Relaxed structures: SrZrO3

In SrZrO3, a fraction x of the Sr atoms was replaced by Ba. Every composition used one cell of 20 atoms with 4 of these sites, and the atoms and the lattice relaxed.

BaSr3Zr4O12 (Pm), relaxed in PBE (VASP):
{"group": "Pm", "cell": {"a": 5.883, "b": 8.318, "c": 5.905, "beta": 90.16}, "sites": [["Ba", "1a", 0.9957, 0, 0.5117], ["O", "1a", 0.0679, 0, 0.003], ["O", "1a", 0.4536, 0, 0.4756], ["O", "1b", 0.5725, 0.5, 0.5277], ["O", "1b", 0.9327, 0.5, 0.0035], ["O", "2c", 0.2201, 0.2857, 0.7206], ["O", "2c", 0.274, 0.2909, 0.2257], ["O", "2c", 0.7163, 0.2128, 0.7836], ["O", "2c", 0.7723, 0.2302, 0.273], ["Sr", "1a", 0.5066, 0, 0.0252], ["Sr", "1b", 0.0059, 0.5, 0.4718], ["Sr", "1b", 0.4981, 0.5, 0.9791], ["Zr", "2c", 0.501, 0.2531, 0.501], ["Zr", "2c", 0.9998, 0.2526, 0.9974]]}

BaZrO3 (Imma), relaxed in PBE (VASP):
{"group": "Imma", "cell": {"a": 5.99, "b": 8.471, "c": 5.991}, "sites": [["Ba", "4e", 0, 0.25, 0.5], ["O", "4e", 0, 0.25, 0.9904], ["O", "8g", 0.25, 0.0048, 0.25], ["Zr", "4a", 0, 0, 0]]}
